Computed properties of In2Al2As3Sb (Cm)

The starting structure is that of InAs (F-43m), with 1/2 of the In replaced by Al and 1/4 of the As replaced by Sb in one ordered arrangement.

Method
We optimised the atoms and lattice with plane-wave r2SCAN in our DFT code, keeping the symmetry. We then ran the hybrid HSE06 (VASP) on the result. For comparison we relaxed it with PBEsol (our DFT code).

Computing times, on virtual CPUs of a shared Intel Xeon server
Method | k-points | One run
r2SCAN (our DFT code) | 6×6×3 | 3.7 min on 1 CPU
PBEsol (our DFT code) | 6×6×3 | 3.2 min on 1 CPU
HLE17 (VASP) | 6×6×3 | not given
r2SCAN+SOC (our DFT code) | 6×6×3 | 4.9 min on 2 CPUs
B1WC (VASP) | 3×3×2 | not given
HSE06 (VASP) | 3×3×2 | not given
One run is the wall time to compute the 8-atom cell from scratch, at fixed geometry with those k-points, plus any analysis of its bands, orbitals and charges, which differs between methods.

Spin-orbit coupling is left out of the properties listed below, though the crystal holds Sb.

Structure
data_In2Al2As3Sb
_symmetry_space_group_name_H-M 'Cm'
_symmetry_Int_Tables_number 8
_cell_length_a 14.009
_cell_length_b 4.255
_cell_length_c 7.364
_cell_angle_alpha 90
_cell_angle_beta 99.78
_cell_angle_gamma 90
loop_
_atom_site_label
_atom_site_fract_x
_atom_site_fract_y
_atom_site_fract_z
Al1 0.9298 0 0.2909
Al2 0.1877 0 0.0662
As1 0.0087 0 0.0188
As2 0.7507 0 0.229
As3 0.2476 0 0.7684
In1 0.4385 0 0.8318
In2 0.695 0 0.5602
Sb1 0.4919 0 0.4847

Stability
At 0 K, r2SCAN finds no imaginary vibration at the zone centre.

Properties
Band gap (eV): r2SCAN gives 0.76, HSE06 gives 1.08, PBEsol gives 0.29
Formation energy (eV/atom): r2SCAN gives −0.425, PBEsol gives −0.242
Volume per atom (Å³): r2SCAN gives 27.04, PBEsol gives 26.80
Harmonic-mean electron mass (m_e): r2SCAN gives 0.077

In r2SCAN the gap is direct; the valence edge is mainly As p and Sb p; the conduction edge is mainly In s and As s. The tight-binding model GFN1-xTB has no result, as it failed a test of convergence.